Crystal record: La3Sc (Pm-3m)

La3Sc was built from La (P63/mmc) by relaxing it anew from the fcc structure, then replacing 25% of the La by Sc in an ordered pattern.

Structure relaxed by PBEsol in the program Quantum ESPRESSO. Relaxed separately: the machine-learned potential MACE-MPA-0, r2SCAN (VASP) and LDA (VASP).

Computing times, on virtual CPUs of a shared Intel Xeon server
Method | k-points | One run
PBEsol (Quantum ESPRESSO) | 7×7×7 | 2.5 min on 1 CPU
LDA (VASP) | 7×7×7 | not given
r2SCAN (VASP) | 7×7×7 | not given
MACE-MPA-0 | n/a | under 1 s on 1 CPU
One run is the wall time to compute the 4-atom cell from scratch, at fixed geometry with those k-points, plus any analysis of its bands, orbitals and charges, which differs between methods.

PBEsol: This metal's shear constants change too much with the k-mesh or smearing to give. The density of states is a broadened average over interpolated bands, and can be 20% or more from the value at the Fermi level itself.

The crystal is cubic (Pm-3m). Its primitive cell in POSCAR format:
La3Sc
1.0
-5.012 0 0
0 0 5.012
0 5.012 0
Sc La
1 3
Direct
0 0 0
0 0.5 0.5
0.5 0 0.5
0.5 0.5 0

Property | PBEsol | MACE-MPA-0 | r2SCAN | LDA
Formation energy (eV/atom) | 0.028 | 0.031 | n/a | 0.029
Volume per atom (Å³) | 31.48 | 33.85 | 33.79 | 29.95
Bulk modulus (GPa) | 35 | 32 | 31 | 38
Density of states within 0.4 eV of E_F (states/eV per atom) | 1.40 | n/a | 1.39 | 1.36

It has no band gap in PBEsol, and the states at the Fermi level are mainly La d and Sc d. PBEsol in the program GPAW has no result, as it didn't converge within the allowed steps.

At 0 K, PBEsol finds no imaginary vibration at the zone centre. In PBEsol it is unstable against its elements.